Crystal record: AuInSn (Pmn21)

The starting structure is a calculated one from the Alexandria database (agm003082673).

Our DFT code relaxed the cell in r2SCAN, with our DFT code's soft PAW datasets, plane waves to 500 eV, Gaussian smearing of 0.1 eV. A copy was also relaxed with the hybrid HSE06 (our DFT code).

Computing times, on virtual CPUs of a shared AMD EPYC server
Method | k-points | One run
r2SCAN (our DFT code) | 11×6×6 | 1.8 min on 1 CPU
r2SCAN (VASP) | 11×6×6 | not given
r2SCAN+SOC (our DFT code) | 11×6×6 | 1.9 min on 2 CPUs
HSE06 (our DFT code) | 9×5×5 | 76 s on 4 CPUs
HISS+SOC (our DFT code) | 9×5×5 | 2.9 min on 16 CPUs
One run is the wall time to compute the 6-atom cell from scratch, at fixed geometry with those k-points, plus any analysis of its bands, orbitals and charges, which differs between methods.

The plasma energy is the unscreened one, from the bands' slopes on the Fermi surface, which was sampled on a fine grid of its own, and not on the k-mesh. It is not the plasmon's energy, which is shifted by transitions between bands. Among metals that have been measured, Drude fits to optical data mostly come within 10% of such values for simple and noble metals. They are up to about 40% lower for transition metals and their compounds, and lower still for strongly correlated ones. The mean over directions is a root mean square. Spin-orbit coupling can matter with Au: in tests on metals with 5d elements, it lowered the plasma energy by 5% typically and 17% at most. The product ρλ of resistivity and mean free path follows from the Fermi surface alone, which was sampled on a fine grid of its own, and not on the k-mesh. It assumes one mean free path λ for all electrons, and gives neither ρ nor λ by itself. The smaller it is, the less resistivity a thin film's or wire's surfaces add. As a guide to real films it is rough: among metals that have been measured, fits to resistivity against thickness match it for some, and are larger for most, at times tenfold. The mean over directions is a harmonic one. Spin-orbit coupling can matter with Au: in tests on W and Pt, it raised ρλ by 10 to 25%. HSE06 tends to make a metal's bands too wide and its moments too large, so a GGA is often nearer to measurement.

The crystal is orthorhombic (Pmn21). Its primitive cell in POSCAR format:
AuInSn
1.0
3.4253 0 0
0 6.6041 0
0 0 6.5387
In Sn Au
2 2 2
Direct
0 0.6225 0.192
0.5 0.3775 0.692
0 0.8653 0.8157
0.5 0.1347 0.3157
0 0.2436 0.0006
0.5 0.7564 0.5006

Method | Formation energy (eV/atom) | Volume per atom (Å³) | Drude plasma energy (mean over directions), in eV | Resistivity times mean free path, ρλ (mean over directions), in 10⁻¹⁶ Ω m²
r2SCAN | −0.142 | 24.65 | 6.05 | 12.9
HSE06 | −0.121 | 24.35 | n/a | n/a

It has no band gap in r2SCAN. It has none in HSE06 or HISS+SOC either.

At 0 K, PBEsol in our DFT code finds an imaginary vibration in a supercell of 96 atoms, which may only come from too few k-points, though HSE06 finds no imaginary vibration at the zone centre.